Relaxed structures from a DFT study of Gd on Si's site in Si3N4 (P31c)

They can include metastable forms and reference structures, such as a clean host or a free molecule. Learned potentials proposed many of the starting structures, and made any amorphous part.

A periodic cell (GdN48Si35, charge +3), relaxed in HSE06:
84
Lattice="3.8763 -6.7139 5.6197 -7.7525 0 5.6197 -3.8763 -6.7139 -5.6197" pbc="T T T"
N -3.853 -6.681 -4.004
N -2.686 -8.858 -2.695
N -6.308 -6.721 -2.558
N -2.657 -4.549 -2.616
N -1.709 -11.254 -1.413
Si -3.553 -8.342 -1.351
N -1.013 -6.298 -1.285
N -4.901 -9.421 -1.224
N -3.857 -6.689 -1.179
N -8.765 -6.382 -1.241
Si -2.588 -5.514 -1.198
N -5.567 -4.407 -1.176
N -1.127 -2.627 -1.248
Si -5.504 -6.134 -1.14
N -1.182 -8.469 -0.512
Si -6.171 -9.569 0.003
Si -7.957 -7.275 0.01
Si -2.267 -2.889 0.024
N -2.334 -8.553 0.059
Si -0.272 -7.011 0.087
Si -5.186 -3.276 0.058
Gd -3.25 -11.018 0.199
N -6.296 -6.789 0.225
N -2.655 -4.567 0.229
N -5.418 -9.053 1.509
N -8.757 -7.015 1.528
N -1.66 -2.283 1.542
Si 0.217 -11.658 1.626
N -1.283 -10.902 1.585
Si -10.298 -7.806 1.58
Si -5.458 -7.298 1.643
N -1.01 -6.91 1.61
N -5.006 -4.095 1.569
Si -1.597 -0.543 1.646
Si -2.49 -7.737 1.73
N -3.841 -6.699 1.657
Si -3.535 -4.989 1.662
N -3.825 -11.2 2.539
N -7.734 -4.48 2.483
N 0.048 -4.477 2.455
Si -5.205 -10.18 2.816
Si -7.94 -6.163 2.777
Si -6.161 -3.833 2.817
Si 1.64 -3.839 2.762
Si -1.29 -3.448 2.768
Si -4.071 -12.918 2.869
Si -2.203 -10.54 2.916
Si -0.145 -6.131 2.864
Si -9.074 -3.466 2.878
N -6.48 -11.314 3.02
N -2.615 -8.839 3.021
N 1.414 -6.85 3
N -6.313 -6.73 3.017
N -2.583 -4.577 3.037
N -6.524 -2.151 3.014
N -4.94 -9.35 4.34
Si 2.305 -6.208 4.342
N -5.558 -4.429 4.344
Si -6.446 -12.315 4.432
N -0.937 -6.303 4.422
Si -5.488 -6.158 4.426
Si -7.395 -1.727 4.443
Si -3.471 -8.371 4.451
N -3.838 -6.695 4.454
Si -2.532 -5.552 4.459
N 0.035 -8.967 5.32
N -3.842 -2.239 5.283
Si -0.209 -7.319 5.648
Si -5.198 -3.279 5.59
Si -5.668 -9.87 5.74
N -6.554 -11.258 5.815
N -2.572 -8.797 5.838
N -6.337 -6.87 5.782
N 1.416 -6.669 5.832
N -6.45 -2.106 5.805
N -2.565 -4.557 5.863
N -4.992 -4.103 7.096
N -5.457 -9.066 7.172
Si -5.479 -7.324 7.236
N -0.998 -6.999 7.173
N -3.864 -6.71 7.245
Si -2.535 -7.823 7.279
Si -3.536 -5.01 7.253
N -3.835 -6.753 10.054

A periodic cell (GdN48Si35, charge +2, net moment 1 μB), relaxed in HSE06:
84
Lattice="3.8763 -6.7139 5.6197 -7.7525 0 5.6197 -3.8763 -6.7139 -5.6197" pbc="T T T"
N -3.866 -6.672 -4.006
N -2.655 -8.84 -2.647
N -6.347 -6.705 -2.565
N -2.674 -4.522 -2.62
N -1.694 -11.24 -1.435
Si -3.501 -8.283 -1.263
N -1.167 -6.423 -1.341
N -4.881 -9.393 -1.216
N -3.931 -6.64 -1.207
N -8.8 -6.368 -1.247
Si -2.648 -5.498 -1.216
N -1.137 -2.615 -1.246
Si -5.553 -6.117 -1.141
N -5.615 -4.389 -1.148
Si -0.956 -7.518 -0.073
Si -6.168 -9.564 -0.006
Si -7.99 -7.263 0.002
Si -2.277 -2.882 0.026
N -2.417 -8.521 0.106
Si -5.204 -3.257 0.072
Gd -3.147 -10.9 0.224
N -6.338 -6.771 0.229
N -2.681 -4.559 0.225
N -5.456 -9.04 1.513
N -8.78 -7.01 1.52
N -1.667 -2.271 1.548
Si 0.207 -11.641 1.624
N -1.289 -10.886 1.64
Si -10.315 -7.805 1.601
Si -5.511 -7.289 1.646
N -1.093 -6.989 1.558
N -5.022 -4.076 1.585
Si -1.616 -0.528 1.648
Si -2.607 -7.791 1.726
N -3.907 -6.675 1.692
Si -3.552 -4.981 1.666
N 0.03 -4.479 2.43
N -3.852 -11.186 2.53
N -7.741 -4.513 2.562
Si -5.216 -10.15 2.841
Si -7.995 -6.188 2.815
Si -0.185 -6.162 2.763
Si -6.183 -3.836 2.834
Si 1.618 -3.833 2.754
Si -1.289 -3.431 2.784
Si -4.103 -12.892 2.86
Si -2.242 -10.527 2.947
Si -9.071 -3.472 2.87
N -6.498 -11.283 3.024
N -6.36 -6.751 3.038
N 1.404 -6.827 2.964
N -2.592 -4.564 3.036
N -6.521 -2.147 3.034
N -2.676 -8.843 3.056
Si 2.285 -6.193 4.333
N -4.971 -9.358 4.361
N -0.953 -6.326 4.359
Si -5.499 -6.155 4.399
Si -2.529 -5.558 4.449
N -5.574 -4.438 4.365
Si -6.472 -12.261 4.46
Si -3.529 -8.391 4.486
N -3.854 -6.688 4.468
Si -7.408 -1.712 4.456
N 0.024 -8.951 5.33
N -3.853 -2.233 5.276
N -7.059 -8.141 5.477
Si -0.219 -7.29 5.622
Si -5.205 -3.272 5.597
Si -6.002 -9.623 5.7
N -6.642 -11.184 5.806
N -6.242 -7.072 5.758
N 1.409 -6.651 5.821
N -6.465 -2.107 5.82
N -2.579 -8.778 5.852
N -2.576 -4.555 5.851
N -5.004 -4.108 7.092
N -5.377 -9.092 7.19
N -1.003 -6.986 7.16
Si -2.519 -7.822 7.291
Si -5.4 -7.39 7.301
N -3.835 -6.696 7.274
Si -3.532 -4.993 7.254
N -3.85 -6.736 10.057

A periodic cell (GdN48Si35, charge +3), relaxed in DD-RSH-CAM:
84
Lattice="3.8763 -6.7139 5.6197 -7.7525 0 5.6197 -3.8763 -6.7139 -5.6197" pbc="T T T"
N -3.85 -6.685 -4.007
N -2.692 -8.858 -2.693
N -6.304 -6.713 -2.566
N -2.646 -4.557 -2.622
N -1.709 -11.262 -1.423
Si -3.556 -8.34 -1.349
N -1.01 -6.283 -1.279
N -4.906 -9.416 -1.223
N -3.857 -6.687 -1.187
N -8.761 -6.385 -1.243
Si -2.587 -5.513 -1.201
N -5.575 -4.404 -1.171
N -1.127 -2.627 -1.246
Si -5.502 -6.131 -1.144
N -1.193 -8.468 -0.498
Si -6.173 -9.572 0.008
Si -7.955 -7.273 0.014
Si -2.27 -2.889 0.025
N -2.331 -8.543 0.059
Si -0.276 -7.008 0.088
Si -5.187 -3.274 0.061
Gd -3.226 -11.02 0.192
N -6.291 -6.795 0.218
N -2.666 -4.565 0.224
N -5.425 -9.053 1.514
N -8.757 -7.014 1.532
N -1.66 -2.288 1.543
Si 0.219 -11.662 1.628
N -1.277 -10.911 1.601
Si -10.295 -7.81 1.58
Si -5.459 -7.295 1.64
N -1.011 -6.906 1.611
N -5.006 -4.09 1.57
Si -1.594 -0.548 1.644
Si -2.49 -7.732 1.728
N -3.842 -6.697 1.656
Si -3.538 -4.988 1.66
N -3.823 -11.199 2.545
N -7.733 -4.476 2.498
N 0.045 -4.477 2.471
Si -5.205 -10.183 2.818
Si -7.942 -6.158 2.781
Si -6.161 -3.829 2.818
Si 1.636 -3.84 2.763
Si -1.294 -3.451 2.772
Si -4.067 -12.917 2.87
Si -2.201 -10.539 2.919
Si -0.145 -6.133 2.865
Si -9.074 -3.463 2.881
N -6.473 -11.324 3.014
N -2.624 -8.837 3.014
N 1.416 -6.845 2.991
N -6.31 -6.716 3.01
N -2.581 -4.586 3.032
N -6.534 -2.15 3.01
N -4.934 -9.363 4.346
Si 2.306 -6.21 4.335
N -5.558 -4.425 4.344
Si -6.444 -12.321 4.429
Si -3.472 -8.373 4.448
N -0.938 -6.305 4.422
Si -5.489 -6.154 4.422
Si -7.395 -1.726 4.443
N -3.841 -6.698 4.451
Si -2.535 -5.555 4.456
N 0.033 -8.965 5.337
N -3.842 -2.237 5.304
Si -5.197 -3.277 5.593
Si -5.662 -9.881 5.743
Si -0.206 -7.319 5.651
N -6.552 -11.266 5.813
N -2.566 -8.787 5.832
N -6.341 -6.868 5.777
N 1.423 -6.68 5.826
N -6.444 -2.1 5.8
N -2.578 -4.558 5.856
N -4.995 -4.099 7.098
N -5.455 -9.07 7.168
Si -5.484 -7.329 7.229
N -0.997 -6.999 7.175
N -3.867 -6.712 7.24
Si -2.536 -7.822 7.277
Si -3.541 -5.011 7.252
N -3.836 -6.755 10.05

A periodic cell (GdN48Si35, charge +1), relaxed in DD-RSH-CAM:
84
Lattice="3.8763 -6.7139 5.6197 -7.7525 0 5.6197 -3.8763 -6.7139 -5.6197" pbc="T T T"
N -3.857 -6.678 -4.012
N -2.661 -8.845 -2.652
N -6.344 -6.7 -2.571
N -2.658 -4.533 -2.626
N -1.691 -11.26 -1.45
Si -3.483 -8.275 -1.254
N -1.168 -6.433 -1.32
N -1.14 -2.616 -1.253
N -4.878 -9.384 -1.211
N -3.925 -6.637 -1.215
N -8.796 -6.371 -1.243
Si -2.63 -5.506 -1.217
Si -5.544 -6.118 -1.146
N -5.612 -4.389 -1.14
Si -6.166 -9.567 0
Si -0.886 -7.537 -0.039
Si -7.986 -7.266 0.008
Si -2.276 -2.881 0.024
N -2.41 -8.508 0.112
Si -5.2 -3.258 0.082
Gd -3.117 -10.887 0.216
N -6.331 -6.784 0.215
N -2.692 -4.552 0.216
N -5.454 -9.043 1.516
N -8.771 -7.015 1.529
N -1.66 -2.273 1.547
Si 0.225 -11.642 1.617
Si -10.306 -7.81 1.6
Si -5.507 -7.285 1.642
N -1.109 -6.957 1.577
N -5.019 -4.08 1.591
Si -1.607 -0.528 1.646
N -1.282 -10.913 1.665
Si -2.597 -7.776 1.719
N -3.907 -6.674 1.679
Si -3.548 -4.985 1.663
N 0.032 -4.476 2.446
N -3.843 -11.191 2.527
N -7.743 -4.518 2.58
Si -5.204 -10.152 2.849
Si -7.992 -6.196 2.843
Si -0.182 -6.161 2.769
Si -6.18 -3.857 2.847
Si 1.618 -3.839 2.754
Si -9.07 -3.463 2.844
Si -1.281 -3.428 2.79
Si -4.103 -12.893 2.863
N -6.479 -11.302 3.013
Si -2.237 -10.53 2.956
N -2.67 -8.849 3.041
N 1.398 -6.833 2.967
N -6.343 -6.724 3.016
N -2.582 -4.561 3.031
N -6.528 -2.162 3.03
Si 2.282 -6.209 4.321
N -4.935 -9.38 4.362
N -3.823 -6.698 4.441
N -0.944 -6.315 4.373
Si -5.489 -6.206 4.418
Si -2.526 -5.561 4.442
N -5.557 -4.458 4.369
Si -7.407 -1.717 4.45
Si -6.472 -12.259 4.464
Si -3.52 -8.4 4.478
N -3.85 -2.235 5.293
N 0.025 -8.948 5.351
N -7.114 -8.216 5.389
Si -0.221 -7.287 5.632
Si -5.199 -3.285 5.593
Si -6.065 -9.566 5.657
N -6.247 -7.059 5.736
N -6.645 -11.175 5.795
N -2.565 -8.774 5.848
N 1.413 -6.662 5.822
N -2.587 -4.554 5.844
N -6.455 -2.107 5.812
N -4.999 -4.101 7.098
N -5.395 -9.089 7.17
N -1.012 -6.99 7.169
Si -2.542 -7.826 7.289
Si -5.458 -7.382 7.254
N -3.859 -6.702 7.266
Si -3.534 -5.007 7.252
N -3.848 -6.742 10.053

A periodic cell (GdN48Si35, net moment 1 μB), relaxed in DD-RSH-CAM:
84
Lattice="3.8763 -6.7139 5.6197 -7.7525 0 5.6197 -3.8763 -6.7139 -5.6197" pbc="T T T"
N -3.845 -6.766 -3.973
N -2.676 -8.925 -2.582
N -6.346 -6.688 -2.577
N -2.536 -4.625 -2.584
N -5.057 -9.339 -1.307
N -1.019 -6.366 -1.256
N -1.147 -2.632 -1.257
Si -3.629 -8.366 -1.192
N -3.907 -6.648 -1.226
N -8.798 -6.375 -1.246
Si -5.534 -6.1 -1.151
Si -2.564 -5.572 -1.146
N -5.677 -4.378 -1.149
Gd -1.326 -10.132 -0.142
Si -6.176 -9.584 -0.003
Si -7.977 -7.25 0.015
Si -0.174 -7.081 0.042
Si -5.24 -3.243 0.046
Si -2.313 -2.879 0.015
N -2.844 -8.652 0.234
N -6.334 -6.74 0.233
N -2.692 -4.561 0.231
N -5.59 -9.016 1.549
N -1.056 -7.043 1.519
N -1.689 -2.309 1.536
Si -2.633 -7.801 1.636
N -8.775 -7.029 1.558
N -5.024 -4.045 1.559
Si 0.322 -11.779 1.742
Si -10.291 -7.882 1.659
Si -5.523 -7.279 1.662
N -3.921 -6.653 1.707
Si -3.582 -4.981 1.664
Si -1.626 -0.568 1.651
N -1.122 -10.977 1.843
N -0.068 -4.541 2.412
N -3.875 -11.181 2.523
N -7.719 -4.475 2.507
Si 1.505 -3.913 2.642
Si -4.102 -12.86 2.835
Si -5.222 -10.159 2.798
Si -0.248 -6.226 2.82
Si -7.974 -6.148 2.824
Si -6.167 -3.804 2.804
Si -1.364 -3.458 2.793
Si -9.053 -3.444 2.833
Si -2.311 -10.539 2.912
N -6.514 -11.305 3.03
N -2.672 -8.829 3.03
N 1.301 -6.974 3.003
N -2.637 -4.601 3.039
N -6.558 -2.134 3.026
N -6.34 -6.691 3.062
N 2.186 -4.744 3.91
N -4.978 -9.358 4.338
Si 2.212 -6.342 4.327
N -5.531 -4.37 4.305
Si -6.481 -12.313 4.447
N -1.037 -6.402 4.36
Si -3.529 -8.387 4.453
N -3.875 -6.699 4.481
Si -5.485 -6.088 4.453
Si -2.56 -5.572 4.466
Si -7.418 -1.73 4.47
N -7.432 -8.69 5.206
N -0.008 -8.944 5.339
N -3.857 -2.204 5.291
Si -6.034 -9.632 5.644
Si -0.23 -7.261 5.642
Si -5.184 -3.247 5.564
N -6.665 -11.248 5.829
N 1.43 -6.756 5.819
N -2.672 -4.555 5.842
N -6.47 -2.122 5.832
N -2.615 -8.771 5.853
N -6.293 -6.568 5.895
N -5.469 -9.051 7.14
N -5.032 -4.067 7.054
Si -5.504 -7.307 7.249
N -1.032 -6.994 7.173
Si -2.564 -7.804 7.284
N -3.89 -6.691 7.296
Si -3.587 -4.986 7.263
N -3.874 -6.773 10.076

A periodic cell (GdN48Si35, charge -1), relaxed in DD-RSH-CAM:
84
Lattice="3.8763 -6.7139 5.6197 -7.7525 0 5.6197 -3.8763 -6.7139 -5.6197" pbc="T T T"
N -3.84 -6.77 -3.973
N -2.683 -8.918 -2.582
N -6.347 -6.69 -2.576
N -2.527 -4.624 -2.586
N -5.061 -9.33 -1.309
N -1.019 -6.369 -1.253
N -1.146 -2.633 -1.267
Si -3.631 -8.355 -1.189
N -3.905 -6.637 -1.227
N -8.797 -6.378 -1.248
Si -5.532 -6.096 -1.151
Si -2.547 -5.572 -1.146
N -5.686 -4.375 -1.13
Gd -1.361 -10.14 -0.094
Si -6.176 -9.583 0
Si -7.974 -7.25 0.013
Si -0.163 -7.187 0.011
Si -2.309 -2.877 0.008
Si -5.237 -3.236 0.053
N -6.33 -6.745 0.23
N -2.693 -4.554 0.229
N -2.886 -8.644 0.252
N -1.068 -7.017 1.509
N -1.686 -2.306 1.532
N -5.593 -9.016 1.553
Si -2.623 -7.784 1.641
N -8.77 -7.031 1.556
N -5.017 -4.039 1.564
Si -1.622 -0.561 1.647
Si 0.332 -11.779 1.738
Si -10.287 -7.882 1.658
Si -5.521 -7.277 1.667
N -3.923 -6.645 1.713
Si -3.576 -4.979 1.666
N -1.121 -11.008 1.887
N -0.052 -4.531 2.423
N -3.871 -11.178 2.518
N -7.719 -4.477 2.503
Si 1.524 -3.908 2.656
Si -4.103 -12.854 2.834
Si -5.217 -10.152 2.816
Si -7.975 -6.152 2.836
Si -0.247 -6.224 2.8
Si -6.168 -3.813 2.807
Si -1.352 -3.454 2.793
Si -9.054 -3.438 2.805
Si -2.311 -10.537 2.928
N -6.498 -11.316 3.025
N -2.666 -8.825 3.035
N 1.3 -6.973 3.002
N -2.63 -4.593 3.039
N -6.55 -2.137 3.025
N -6.332 -6.669 3.054
N 2.237 -4.741 3.894
Si 2.22 -6.332 4.312
N -5.53 -4.375 4.308
N -4.96 -9.376 4.351
N -1.032 -6.398 4.355
Si -6.484 -12.307 4.456
Si -3.54 -8.398 4.459
N -3.872 -6.7 4.481
Si -5.492 -6.1 4.466
Si -2.559 -5.575 4.464
Si -7.417 -1.734 4.466
N -7.507 -8.736 5.196
N -0.004 -8.94 5.337
N -3.855 -2.203 5.282
Si -6.132 -9.578 5.606
Si -0.227 -7.256 5.636
Si -5.181 -3.247 5.56
N -6.668 -11.259 5.83
N 1.434 -6.75 5.812
N -2.672 -4.555 5.841
N -6.468 -2.125 5.83
N -2.607 -8.764 5.856
N -6.3 -6.572 5.901
N -5.469 -9.052 7.119
N -5.026 -4.056 7.051
Si -5.513 -7.317 7.238
N -1.03 -6.992 7.172
Si -2.568 -7.8 7.284
N -3.894 -6.691 7.297
Si -3.588 -4.986 7.27
N -3.87 -6.782 10.073

A periodic cell (GdN48Si35, net moment 1 μB), relaxed in DD-RSH-CAM:
84
Lattice="3.8763 -6.7139 5.6197 -7.7525 0 5.6197 -3.8763 -6.7139 -5.6197" pbc="T T T"
N -3.847 -6.759 -3.973
N -2.669 -8.919 -2.572
N -6.348 -6.692 -2.58
N -2.563 -4.611 -2.588
N -5.063 -9.34 -1.3
N -1.047 -6.356 -1.256
Si -3.632 -8.372 -1.181
N -3.916 -6.656 -1.219
N -8.803 -6.381 -1.249
Si -5.542 -6.103 -1.155
Si -2.59 -5.562 -1.151
N -5.663 -4.381 -1.172
N -1.149 -2.633 -1.25
Gd -1.205 -10.017 -0.176
Si -6.182 -9.591 0.004
Si -7.986 -7.258 0.014
Si -5.238 -3.254 0.04
Si -2.315 -2.877 0.02
Si -0.238 -7.078 0.053
N -2.832 -8.654 0.24
N -6.343 -6.748 0.226
N -2.703 -4.56 0.232
N -1.087 -6.997 1.535
N -1.691 -2.311 1.544
N -5.588 -9.022 1.55
Si -2.637 -7.796 1.643
N -8.781 -7.029 1.558
N -5.035 -4.057 1.558
Si 0.309 -11.765 1.723
Si -10.298 -7.879 1.662
Si -5.527 -7.286 1.652
N -3.931 -6.657 1.706
Si -3.587 -4.987 1.666
Si -1.627 -0.57 1.651
N -1.144 -10.969 1.784
N -0.071 -4.534 2.419
N -3.878 -11.191 2.508
N -7.73 -4.486 2.517
Si 1.498 -3.914 2.671
Si -4.103 -12.864 2.831
Si -5.212 -10.162 2.806
Si -7.98 -6.158 2.829
Si -0.255 -6.214 2.831
Si -6.177 -3.817 2.808
Si -9.056 -3.452 2.844
Si -1.372 -3.458 2.801
Si -2.312 -10.544 2.883
N -6.522 -11.297 3.031
N -2.656 -8.833 3.024
N 1.306 -6.946 3.004
N -6.341 -6.684 3.042
N -2.647 -4.601 3.045
N -6.555 -2.143 3.035
N 2.159 -4.714 3.967
N -4.919 -9.401 4.348
Si 2.207 -6.316 4.35
N -5.546 -4.394 4.317
Si -6.479 -12.307 4.447
N -1.038 -6.404 4.37
Si -5.477 -6.113 4.419
Si -3.511 -8.406 4.45
N -3.872 -6.714 4.479
Si -2.563 -5.579 4.47
Si -7.421 -1.728 4.474
N -7.307 -8.566 5.219
N -0.01 -8.951 5.34
N -3.869 -2.218 5.304
Si -6.004 -9.606 5.643
Si -0.234 -7.271 5.648
Si -5.197 -3.263 5.575
N -6.657 -11.226 5.818
N 1.427 -6.779 5.82
N -2.682 -4.562 5.846
N -6.477 -2.129 5.841
N -2.605 -8.777 5.855
N -6.307 -6.638 5.873
N -5.058 -4.105 7.061
N -5.428 -9.062 7.154
N -1.036 -7.004 7.179
Si -2.564 -7.816 7.288
Si -5.496 -7.338 7.278
N -3.893 -6.702 7.297
Si -3.589 -4.998 7.266
N -3.878 -6.766 10.077

A periodic cell (GdN48Si35, charge +2, net moment 1 μB), relaxed in DD-RSH-CAM:
84
Lattice="3.8763 -6.7139 5.6197 -7.7525 0 5.6197 -3.8763 -6.7139 -5.6197" pbc="T T T"
N -3.865 -6.676 -4.011
N -2.662 -8.843 -2.653
N -6.345 -6.695 -2.572
N -2.666 -4.527 -2.626
N -1.696 -11.252 -1.445
Si -3.503 -8.282 -1.267
N -1.169 -6.423 -1.34
N -4.886 -9.389 -1.213
N -3.931 -6.639 -1.216
N -8.798 -6.368 -1.244
Si -2.651 -5.498 -1.223
N -1.139 -2.616 -1.246
Si -5.551 -6.117 -1.144
N -5.614 -4.389 -1.143
Si -0.961 -7.501 -0.064
Si -6.169 -9.564 0.001
Si -7.989 -7.265 0.005
Si -2.28 -2.881 0.027
N -2.417 -8.503 0.104
Si -5.204 -3.259 0.078
Gd -3.132 -10.893 0.213
N -6.336 -6.776 0.222
N -2.691 -4.556 0.216
N -5.457 -9.037 1.52
N -8.778 -7.011 1.523
N -1.667 -2.274 1.548
Si 0.212 -11.646 1.624
Si -10.313 -7.807 1.599
Si -5.511 -7.284 1.643
N -1.091 -6.99 1.566
N -5.023 -4.075 1.591
Si -1.615 -0.53 1.645
N -1.283 -10.893 1.655
Si -2.609 -7.785 1.725
N -3.908 -6.673 1.689
Si -3.554 -4.98 1.662
N 0.026 -4.48 2.441
N -3.846 -11.187 2.538
N -7.741 -4.51 2.576
Si -5.21 -10.153 2.842
Si -7.996 -6.184 2.817
Si -0.186 -6.16 2.773
Si -6.182 -3.838 2.841
Si 1.612 -3.838 2.754
Si -1.289 -3.43 2.787
Si -4.103 -12.893 2.863
Si -9.07 -3.469 2.869
N -6.487 -11.291 3.02
Si -2.238 -10.529 2.955
N -2.681 -8.846 3.046
N 1.401 -6.825 2.96
N -6.359 -6.744 3.034
N -2.586 -4.569 3.03
N -6.533 -2.152 3.029
Si 2.283 -6.201 4.326
N -4.965 -9.357 4.362
N -0.957 -6.326 4.366
Si -5.494 -6.164 4.402
Si -2.532 -5.556 4.446
N -5.569 -4.442 4.367
Si -6.473 -12.266 4.456
Si -3.521 -8.39 4.482
N -3.847 -6.692 4.459
Si -7.408 -1.713 4.454
N 0.021 -8.95 5.347
N -3.852 -2.234 5.297
N -7.058 -8.135 5.472
Si -0.221 -7.29 5.628
Si -5.203 -3.274 5.599
Si -5.992 -9.63 5.695
N -6.642 -11.184 5.802
N -2.575 -8.776 5.849
N -6.238 -7.06 5.76
N 1.409 -6.659 5.817
N -2.588 -4.552 5.846
N -6.458 -2.102 5.814
N -5.006 -4.106 7.095
N -5.394 -9.089 7.187
N -1.006 -6.987 7.164
Si -2.525 -7.823 7.289
Si -5.408 -7.383 7.293
N -3.838 -6.696 7.271
Si -3.533 -4.994 7.255
N -3.852 -6.739 10.056

A periodic cell (GdN48Si35, charge +3, net moment 2 μB), relaxed in DD-RSH-CAM:
84
Lattice="3.8763 -6.7139 5.6197 -7.7525 0 5.6197 -3.8763 -6.7139 -5.6197" pbc="T T T"
N -3.846 -6.691 -4.008
N -2.615 -8.836 -2.652
N -6.31 -6.71 -2.574
N -2.645 -4.543 -2.627
N -1.706 -11.261 -1.423
Si -3.515 -8.306 -1.322
N -8.764 -6.386 -1.251
N -1.022 -6.287 -1.308
N -4.881 -9.395 -1.219
N -3.864 -6.661 -1.198
Si -5.506 -6.126 -1.154
Si -2.584 -5.503 -1.208
N -5.583 -4.4 -1.168
N -1.126 -2.621 -1.247
N -1.138 -8.703 -0.192
Si -6.165 -9.561 0.003
Si -7.953 -7.27 0.004
Si -0.294 -6.995 0.035
Si -2.265 -2.886 0.028
N -2.408 -8.639 0.112
Si -5.188 -3.273 0.061
Gd -3.253 -11.035 0.205
N -6.29 -6.793 0.209
N -2.658 -4.562 0.222
N -5.434 -9.047 1.519
N -8.752 -7.002 1.519
N -1.653 -2.283 1.545
Si 0.223 -11.668 1.629
N -1.28 -10.934 1.613
Si -10.282 -7.805 1.588
Si -5.467 -7.29 1.635
N -1.026 -6.916 1.569
N -3.846 -6.698 1.649
N -5.002 -4.089 1.57
Si -1.593 -0.543 1.639
Si -2.514 -7.754 1.725
Si -3.532 -4.986 1.654
N -3.829 -11.194 2.544
N -7.731 -4.461 2.48
N 0.048 -4.464 2.469
Si -5.209 -10.179 2.818
Si -7.945 -6.14 2.768
Si -0.155 -6.13 2.838
Si -6.16 -3.822 2.815
Si 1.645 -3.836 2.764
Si -1.29 -3.437 2.78
Si -4.072 -12.914 2.863
Si -2.207 -10.54 2.921
Si -9.071 -3.453 2.876
N -6.478 -11.32 3.011
N -2.617 -8.836 3.028
N 1.409 -6.835 2.975
N -6.314 -6.704 3.002
N -2.574 -4.582 3.029
N -6.526 -2.141 3.012
N -4.938 -9.356 4.345
Si 2.304 -6.212 4.326
N -5.559 -4.419 4.342
Si -6.445 -12.319 4.426
N -3.846 -6.692 4.448
N -0.94 -6.314 4.399
Si -5.494 -6.147 4.415
Si -7.392 -1.723 4.446
Si -3.474 -8.369 4.452
Si -2.533 -5.555 4.451
N 0.035 -8.968 5.335
N -3.839 -2.235 5.295
Si -0.207 -7.321 5.639
Si -5.195 -3.273 5.592
Si -5.664 -9.88 5.741
N -6.553 -11.266 5.81
N -2.567 -8.786 5.835
N -6.359 -6.871 5.761
N 1.424 -6.686 5.814
N -2.568 -4.553 5.849
N -6.445 -2.101 5.81
N -4.99 -4.097 7.095
N -5.46 -9.063 7.163
Si -5.49 -7.323 7.215
N -0.999 -6.99 7.162
N -3.872 -6.706 7.231
Si -3.537 -5.008 7.244
Si -2.538 -7.816 7.274
N -3.836 -6.753 10.044

A periodic cell (GdN48Si35, charge +3, net moment 2 μB), relaxed in HSE06:
84
Lattice="3.8763 -6.7139 5.6197 -7.7525 0 5.6197 -3.8763 -6.7139 -5.6197" pbc="T T T"
N -3.844 -6.687 -4.003
N -2.603 -8.832 -2.643
N -6.313 -6.718 -2.567
N -2.658 -4.537 -2.623
N -1.7 -11.249 -1.412
Si -3.511 -8.309 -1.314
N -8.769 -6.381 -1.253
N -1.021 -6.286 -1.312
N -1.123 -2.622 -1.251
N -4.875 -9.399 -1.225
N -3.863 -6.663 -1.191
Si -2.584 -5.504 -1.207
N -5.587 -4.402 -1.171
Si -5.507 -6.128 -1.15
N -1.115 -8.719 -0.204
Si -6.161 -9.56 -0.006
Si -7.956 -7.27 -0.002
Si -0.295 -7.014 0.028
Si -2.263 -2.888 0.023
N -2.391 -8.656 0.113
Si -5.192 -3.275 0.057
Gd -3.26 -11.033 0.196
N -6.295 -6.788 0.216
N -2.648 -4.566 0.227
N -5.432 -9.045 1.512
N -8.753 -7.002 1.514
N -1.653 -2.279 1.542
Si 0.213 -11.661 1.629
N -1.294 -10.932 1.593
Si -10.283 -7.805 1.592
Si -5.465 -7.291 1.637
N -1.023 -6.919 1.568
N -5 -4.091 1.568
Si -1.593 -0.539 1.643
Si -2.509 -7.761 1.725
N -3.84 -6.703 1.652
Si -3.53 -4.989 1.655
N -3.833 -11.192 2.542
N -7.731 -4.46 2.466
N 0.056 -4.462 2.454
Si -5.214 -10.172 2.816
Si -7.946 -6.14 2.764
Si -0.153 -6.128 2.836
Si -6.158 -3.822 2.811
Si 1.653 -3.83 2.767
Si -1.286 -3.437 2.774
Si -4.073 -12.916 2.861
Si -2.205 -10.539 2.915
Si -9.077 -3.454 2.872
N -6.485 -11.31 3.019
N -2.61 -8.835 3.034
N 1.408 -6.839 2.986
N -6.319 -6.715 3.006
N -2.577 -4.574 3.032
N -6.519 -2.139 3.019
N -4.947 -9.349 4.344
Si 2.302 -6.205 4.336
N -5.562 -4.424 4.34
Si -6.45 -12.315 4.43
N -0.943 -6.311 4.398
Si -5.494 -6.152 4.416
Si -3.476 -8.37 4.456
N -3.843 -6.692 4.45
Si -2.534 -5.55 4.453
Si -7.392 -1.723 4.45
N 0.034 -8.971 5.321
N -3.839 -2.237 5.278
Si -0.211 -7.323 5.633
Si -5.197 -3.275 5.586
Si -5.673 -9.875 5.743
N -6.556 -11.266 5.816
N -2.576 -8.792 5.842
N -6.359 -6.872 5.762
N 1.418 -6.679 5.822
N -6.451 -2.108 5.818
N -2.557 -4.552 5.856
N -4.988 -4.097 7.093
N -5.463 -9.056 7.166
Si -5.492 -7.318 7.219
N -1.001 -6.989 7.159
N -3.872 -6.704 7.236
Si -3.534 -5.006 7.247
Si -2.539 -7.816 7.279
N -3.839 -6.752 10.051
